Mg2Cd3S3Se2 (R3m)

The starting structure is that of CdS (F-43m), with 2/5 of the Cd replaced by Mg and 2/5 of the S replaced by Se in one ordered arrangement.

Our DFT code relaxed the cell in HSE06, with our DFT code's soft PAW datasets, plane waves to 420 eV, Gaussian smearing of 0.02 eV. A copy was also relaxed with r2SCAN (our DFT code).

Computing times, on virtual CPUs of a shared AMD EPYC server
Method | k-points | One run
HSE06 (our DFT code) | 7×7×7 | 94 s on 16 CPUs
HSE06 (VASP) | 4×4×4 | not given
r2SCAN (our DFT code) | 7×7×7 | 1.9 min on 2 CPUs
r2SCAN+D4 (our DFT code) | 7×7×7 | 67 s on 2 CPUs
One run is the wall time to compute the 10-atom cell from scratch, at fixed geometry with those k-points, plus any analysis of its bands, orbitals and charges, which differs between methods. Semilocal runs correct the energies, forces and stresses of HSE06 (VASP) for a coarse k-mesh, and a single run's time leaves them out.

The formation energy's elemental references include the S8 molecule.

Property | Method and value
Band gap (eV) | HSE06 gives 1.91, r2SCAN gives 1.46
Formation energy (eV/atom) | HSE06 gives −1.065, r2SCAN gives −1.109
Volume per atom (Å³) | HSE06 gives 25.74, r2SCAN gives 25.66

In HSE06 the gap is direct; the valence edge is mainly Se p; the conduction edge is mainly Cd s and S s. PBEsol in our DFT code disagrees on the band gap, giving 0.92 eV.

At 0 K, PBEsol in our DFT code finds no imaginary vibration at the zone centre.

The crystal is trigonal (R3m). Its primitive cell in JSON:
{"lattice_angstrom": [[-4.1707, 0.0, 0.0], [2.0854, -3.612, 0.0], [2.0854, 1.204, 17.0857]], "species": ["Mg", "Mg", "S", "S", "S", "Se", "Se", "Cd", "Cd", "Cd"], "fractional": [[0.6, 0.8, 0.4], [0.8097, 0.4049, 0.2146], [0.0937, 0.5468, 0.6405], [0.2943, 0.1471, 0.4414], [0.5043, 0.7521, 0.2564], [0.8994, 0.9497, 0.849], [0.7092, 0.3546, 0.0638], [0.0027, 0.0013, 0.004], [0.193, 0.5965, 0.7894], [0.3939, 0.197, 0.5909]]}